Relaxed structures: CuZnS2

One point defect at a time was put into strained CuZnS2: Zn-on-Cu antisite; Cu-on-Zn antisite; Li interstitial. The perfect cell has 36 atoms. Its lattice was held, and the atoms relaxed.

CuZnS2 (P3m1), under +2% of biaxial strain in the (0001) plane, relaxed in PBEsol:
{"group": "P3m1", "cell": {"a": 3.741, "c": 6.087}, "sites": [["Cu", "1c", "2/3", "1/3", 0.4952], ["S", "1b", "1/3", "2/3", 0.3835], ["S", "1c", "2/3", "1/3", 0.8687], ["Zn", "1b", "1/3", "2/3", 0.0026]]}

A neutral Zn-on-Cu antisite in CuZnS2 (P3m1), under +2% of biaxial strain in the (0001) plane, 36-atom cell, relaxed in PBEsol:
{"group": "R3m", "cell": {"a": 11.224, "c": 18.261}, "sites": [["Cu", "3a", 0, 0, 0.608], ["Cu", "3a", 0, 0, 0.9437], ["Cu", "18c", 0.0027, 0.3356, 0.6098], ["S", "3a", 0, 0, 0.0681], ["S", "3a", 0, 0, 0.4032], ["S", "3a", 0, 0, 0.7333], ["S", "9b", 0.1036, 0.5518, 0.9046], ["S", "9b", 0.1104, 0.2209, 0.9054], ["S", "9b", 0.1107, 0.5553, 0.2392], ["S", "18c", 0.0001, 0.3337, 0.4006], ["Zn", "3a", 0, 0, 0.2763], ["Zn", "9b", 0.1092, 0.5546, 0.1124], ["Zn", "9b", 0.1104, 0.5552, 0.7784], ["Zn", "9b", 0.1109, 0.2217, 0.7784]]}

A neutral Cu-on-Zn antisite in CuZnS2 (P3m1), under +2% of biaxial strain in the (0001) plane, 36-atom cell, relaxed in PBEsol:
{"group": "R3m", "cell": {"a": 11.224, "c": 18.261}, "sites": [["Cu", "3a", 0, 0, 0.8914], ["Cu", "9b", 0.2194, 0.1097, 0.0539], ["Cu", "9b", 0.2213, 0.1106, 0.722], ["Cu", "9b", 0.2222, 0.4443, 0.0535], ["S", "3a", 0, 0, 0.0123], ["S", "3a", 0, 0, 0.3503], ["S", "3a", 0, 0, 0.6831], ["S", "9b", 0.2165, 0.1082, 0.846], ["S", "9b", 0.2218, 0.1109, 0.1781], ["S", "9b", 0.2222, 0.4443, 0.1782], ["S", "18c", 0.0004, 0.3337, 0.3501], ["Zn", "3a", 0, 0, 0.2234], ["Zn", "3a", 0, 0, 0.5561], ["Zn", "18c", 0.0012, 0.334, 0.5563]]}

A neutral Li interstitial in CuZnS2 (P3m1), under +2% of biaxial strain in the (0001) plane, 36-atom cell, relaxed in PBEsol:
{"group": "R3m", "cell": {"a": 11.224, "c": 18.261}, "sites": [["Cu", "9b", 0.1009, 0.5505, 0.4965], ["Cu", "9b", 0.109, 0.5545, 0.8337], ["Cu", "9b", 0.1109, 0.2217, 0.5003], ["Li", "3a", 0, 0, 0.8908], ["S", "9b", 0.11, 0.555, 0.958], ["S", "9b", 0.1107, 0.5554, 0.6236], ["S", "9b", 0.1108, 0.2215, 0.6247], ["S", "9b", 0.2163, 0.1081, 0.1286], ["S", "9b", 0.2213, 0.1107, 0.7969], ["S", "9b", 0.2221, 0.111, 0.4627], ["Zn", "9b", 0.2195, 0.1098, 0.3363], ["Zn", "9b", 0.2209, 0.4417, 0.6697], ["Zn", "9b", 0.2214, 0.1107, 0.67]]}
